Relaxed structures: Ca2IrPd3Sn4

In Ca2IrPd3Sn4, one Sn atom in 16 (site 1 of 3) was replaced by In, Pb or Bi. All runs used one cell of 40 atoms, in which the atoms and the lattice relaxed.

Ca2IrPd3Sn4 (P-4m2), relaxed in r2SCAN:
{"group": "P-4m2", "cell": {"a": 4.394, "c": 11.327}, "sites": [["Ca", "2g", 0, 0.5, 0.2458], ["Ir", "1a", 0, 0, 0], ["Pd", "1b", 0.5, 0.5, 0], ["Pd", "2g", 0, 0.5, 0.6404], ["Sn", "1c", 0.5, 0.5, 0.5], ["Sn", "1d", 0, 0, 0.5], ["Sn", "2g", 0, 0.5, 0.8708]]}

Ca2IrPd3Sn4 (P-4m2), relaxed in PBEsol:
{"group": "P-4m2", "cell": {"a": 4.335, "c": 11.378}, "sites": [["Ca", "2g", 0, 0.5, 0.2461], ["Ir", "1a", 0, 0, 0], ["Pd", "1b", 0.5, 0.5, 0], ["Pd", "2g", 0, 0.5, 0.6412], ["Sn", "1c", 0.5, 0.5, 0.5], ["Sn", "1d", 0, 0, 0.5], ["Sn", "2g", 0, 0.5, 0.8687]]}

Ca2IrPd3Sn4 (P-4m2), relaxed in HSE06:
{"group": "P-4m2", "cell": {"a": 4.37, "c": 11.415}, "sites": [["Ca", "2g", 0, 0.5, 0.2479], ["Ir", "1a", 0, 0, 0], ["Pd", "1b", 0.5, 0.5, 0], ["Pd", "2g", 0, 0.5, 0.6424], ["Sn", "1c", 0.5, 0.5, 0.5], ["Sn", "1d", 0, 0, 0.5], ["Sn", "2g", 0, 0.5, 0.8714]]}

In substituting for Sn (site 1 of 3) in Ca2IrPd3Sn4 (P-4m2), 1 in 16, relaxed in r2SCAN:
{"group": "I-4m2", "cell": {"a": 8.767, "c": 22.74}, "sites": [["Ca", "8i", 0, 0.2502, 0.377], ["Ca", "8i", 0, 0.2505, 0.8768], ["In", "2c", 0, 0.5, 0.25], ["Ir", "8g", 0.2496, 0.2496, 0.5], ["Pd", "2a", 0, 0, 0], ["Pd", "2b", 0, 0, 0.5], ["Pd", "4f", 0, 0.5, 0.5007], ["Pd", "8i", 0, 0.2465, 0.1789], ["Pd", "8i", 0, 0.2506, 0.68], ["Sn", "2d", 0, 0.5, 0.75], ["Sn", "4e", 0, 0, 0.2506], ["Sn", "8h", 0.248, 0.252, 0.25], ["Sn", "8i", 0, 0.2492, 0.565], ["Sn", "8i", 0, 0.2508, 0.0643]]}

In substituting for Sn (site 1 of 3) in Ca2IrPd3Sn4 (P-4m2), 1 in 16, relaxed in PBEsol:
{"group": "I-4m2", "cell": {"a": 8.651, "c": 22.833}, "sites": [["Ca", "8i", 0, 0.2504, 0.3765], ["Ca", "8i", 0, 0.2505, 0.8766], ["In", "2c", 0, 0.5, 0.25], ["Ir", "8g", 0.2496, 0.2496, 0.5], ["Pd", "2a", 0, 0, 0], ["Pd", "2b", 0, 0, 0.5], ["Pd", "4f", 0, 0.5, 0.5007], ["Pd", "8i", 0, 0.2466, 0.1785], ["Pd", "8i", 0, 0.2506, 0.6796], ["Sn", "2d", 0, 0.5, 0.75], ["Sn", "4e", 0, 0, 0.2506], ["Sn", "8h", 0.248, 0.252, 0.25], ["Sn", "8i", 0, 0.2491, 0.566], ["Sn", "8i", 0, 0.2508, 0.0653]]}

In substituting for Sn (site 1 of 3) in Ca2IrPd3Sn4 (P-4m2), 1 in 16, relaxed in HSE06:
{"group": "I-4m2", "cell": {"a": 8.714, "c": 22.945}, "sites": [["Ca", "8i", 0, 0.2501, 0.3758], ["Ca", "8i", 0, 0.2507, 0.8757], ["In", "2c", 0, 0.5, 0.25], ["Ir", "8g", 0.2497, 0.2497, 0.5], ["Pd", "2a", 0, 0, 0], ["Pd", "2b", 0, 0, 0.5], ["Pd", "4f", 0, 0.5, 0.5008], ["Pd", "8i", 0, 0.2456, 0.1778], ["Pd", "8i", 0, 0.2508, 0.679], ["Sn", "2d", 0, 0.5, 0.75], ["Sn", "4e", 0, 0, 0.2508], ["Sn", "8h", 0.2481, 0.2519, 0.25], ["Sn", "8i", 0, 0.249, 0.5648], ["Sn", "8i", 0, 0.2509, 0.0641]]}

Pb substituting for Sn (site 1 of 3) in Ca2IrPd3Sn4 (P-4m2), 1 in 16, relaxed in r2SCAN:
{"group": "I-4m2", "cell": {"a": 8.819, "c": 22.646}, "sites": [["Ca", "8i", 0, 0.2489, 0.3785], ["Ca", "8i", 0, 0.2502, 0.8778], ["Ir", "8g", 0.2497, 0.2497, 0], ["Pb", "2c", 0, 0.5, 0.25], ["Pd", "2a", 0, 0, 0], ["Pd", "2b", 0, 0, 0.5], ["Pd", "4f", 0, 0.5, 0.0003], ["Pd", "8i", 0, 0.2385, 0.1792], ["Pd", "8i", 0, 0.2525, 0.679], ["Sn", "2d", 0, 0.5, 0.75], ["Sn", "4e", 0, 0, 0.2532], ["Sn", "8h", 0.248, 0.252, 0.75], ["Sn", "8i", 0, 0.2502, 0.5639], ["Sn", "8i", 0, 0.2503, 0.0642]]}

Pb substituting for Sn (site 1 of 3) in Ca2IrPd3Sn4 (P-4m2), 1 in 16, relaxed in PBEsol:
{"group": "I-4m2", "cell": {"a": 8.691, "c": 22.788}, "sites": [["Ca", "8i", 0, 0.2491, 0.3781], ["Ca", "8i", 0, 0.2503, 0.8775], ["Ir", "8g", 0.2496, 0.2496, 0], ["Pb", "2c", 0, 0.5, 0.25], ["Pd", "2a", 0, 0, 0], ["Pd", "2b", 0, 0, 0.5], ["Pd", "4f", 0, 0.5, 0.0005], ["Pd", "8i", 0, 0.2379, 0.1788], ["Pd", "8i", 0, 0.2529, 0.6785], ["Sn", "2d", 0, 0.5, 0.75], ["Sn", "4e", 0, 0, 0.2536], ["Sn", "8h", 0.2481, 0.2519, 0.75], ["Sn", "8i", 0, 0.2502, 0.0654], ["Sn", "8i", 0, 0.2502, 0.565]]}

Pb substituting for Sn (site 1 of 3) in Ca2IrPd3Sn4 (P-4m2), 1 in 16, relaxed in HSE06:
{"group": "I-4m2", "cell": {"a": 8.794, "c": 22.756}, "sites": [["Ca", "8i", 0, 0.249, 0.3777], ["Ca", "8i", 0, 0.2504, 0.8772], ["Ir", "8g", 0.2499, 0.2499, 0], ["Pb", "2c", 0, 0.5, 0.25], ["Pd", "2a", 0, 0, 0], ["Pd", "2b", 0, 0, 0.5], ["Pd", "4f", 0, 0.5, 0.0001], ["Pd", "8i", 0, 0.2381, 0.1781], ["Pd", "8i", 0, 0.2524, 0.6782], ["Sn", "2d", 0, 0.5, 0.75], ["Sn", "4e", 0, 0, 0.2529], ["Sn", "8h", 0.2478, 0.2522, 0.75], ["Sn", "8i", 0, 0.25, 0.5633], ["Sn", "8i", 0, 0.2506, 0.0634]]}

Bi substituting for Sn (site 1 of 3) in Ca2IrPd3Sn4 (P-4m2), 1 in 16, relaxed in r2SCAN:
{"group": "I-4m2", "cell": {"a": 8.851, "c": 22.57}, "sites": [["Bi", "2c", 0, 0.5, 0.25], ["Ca", "8i", 0, 0.2481, 0.3792], ["Ca", "8i", 0, 0.2494, 0.8782], ["Ir", "8g", 0.2494, 0.2494, 0], ["Pd", "2a", 0, 0, 0], ["Pd", "2b", 0, 0, 0.5], ["Pd", "4f", 0, 0.5, 0.0011], ["Pd", "8i", 0, 0.2373, 0.1794], ["Pd", "8i", 0, 0.2527, 0.6785], ["Sn", "2d", 0, 0.5, 0.75], ["Sn", "4e", 0, 0, 0.2537], ["Sn", "8h", 0.2468, 0.2532, 0.75], ["Sn", "8i", 0, 0.2497, 0.0642], ["Sn", "8i", 0, 0.2511, 0.5632]]}

Bi substituting for Sn (site 1 of 3) in Ca2IrPd3Sn4 (P-4m2), 1 in 16, relaxed in PBEsol:
{"group": "I-4m2", "cell": {"a": 8.719, "c": 22.728}, "sites": [["Bi", "2c", 0, 0.5, 0.25], ["Ca", "8i", 0, 0.2483, 0.3789], ["Ca", "8i", 0, 0.2497, 0.8778], ["Ir", "8g", 0.2493, 0.2493, 0], ["Pd", "2a", 0, 0, 0], ["Pd", "2b", 0, 0, 0.5], ["Pd", "4f", 0, 0.5, 0.0012], ["Pd", "8i", 0, 0.2367, 0.1791], ["Pd", "8i", 0, 0.2533, 0.678], ["Sn", "2d", 0, 0.5, 0.75], ["Sn", "4e", 0, 0, 0.2541], ["Sn", "8h", 0.2469, 0.2531, 0.75], ["Sn", "8i", 0, 0.2497, 0.0655], ["Sn", "8i", 0, 0.2511, 0.5644]]}

Bi substituting for Sn (site 1 of 3) in Ca2IrPd3Sn4 (P-4m2), 1 in 16, relaxed in HSE06:
{"group": "I-4m2", "cell": {"a": 8.835, "c": 22.653}, "sites": [["Bi", "2c", 0, 0.5, 0.25], ["Ca", "8i", 0, 0.2485, 0.3783], ["Ca", "8i", 0, 0.2495, 0.8775], ["Ir", "8g", 0.2496, 0.2496, 0], ["Pd", "2a", 0, 0, 0], ["Pd", "2b", 0, 0, 0.5], ["Pd", "4f", 0, 0.5, 0.001], ["Pd", "8i", 0, 0.2377, 0.1783], ["Pd", "8i", 0, 0.2525, 0.6777], ["Sn", "2d", 0, 0.5, 0.75], ["Sn", "4e", 0, 0, 0.2532], ["Sn", "8h", 0.2469, 0.2531, 0.75], ["Sn", "8i", 0, 0.2497, 0.0633], ["Sn", "8i", 0, 0.251, 0.5625]]}
